Computed properties of La2AgInSb4 (P-4m2)

The starting structure is that of LaAgSb2 (P4/nmm), with 1/2 of the Ag replaced by In in one ordered arrangement.

The geometry is from r2SCAN (VASP, 450 eV cutoff) under symmetry constraints. Values from PBE (VASP) and the machine-learned potential PET-MAD-S 1.6 follow a separate relaxation.

Computing times, on virtual CPUs of a shared server
Method | k-points | One run
r2SCAN (VASP) | 9×9×4 | not given
r2SCAN (GPAW) | 9×9×4 | 14 min on 8 CPUs
PBE (VASP) | 9×9×4 | not given
TPSS (VASP) | 9×9×4 | not given
PET-MAD-S 1.6 | n/a | under 1 s on 1 CPU
One run is the wall time to compute the 8-atom cell from scratch, at fixed geometry with those k-points, plus any analysis of its bands, orbitals and charges, which differs between methods.

A machine-learned potential finds that this structure, once disturbed, distorts and gains at least 26 meV per atom. The density of states is a broadened average over interpolated bands, and can be 20% or more from the value at the Fermi level itself.

data_La2AgInSb4
_symmetry_space_group_name_H-M 'P-4m2'
_symmetry_Int_Tables_number 115
_cell_length_a 4.437
_cell_length_b 4.437
_cell_length_c 11.457
_cell_angle_alpha 90
_cell_angle_beta 90
_cell_angle_gamma 90
loop_
_atom_site_label
_atom_site_fract_x
_atom_site_fract_y
_atom_site_fract_z
Ag1 0.5 0.5 0
In1 0 0 0
Sb1 0.5 0 0.1855
Sb2 0 0 0.5
Sb3 0.5 0.5 0.5
La1 0 0.5 0.281

Method | Formation energy (eV/atom) | Volume per atom (Å³) | Density of states at E_F (states/eV per atom)
r2SCAN | −0.763 | 28.19 | 0.36
PBE | −0.659 | 28.14 | 0.43
PET-MAD-S 1.6 | −0.777 | 28.11 | n/a

It has no band gap in r2SCAN.

At 0 K, PET-MAD-S 1.6 finds it unstable against strain.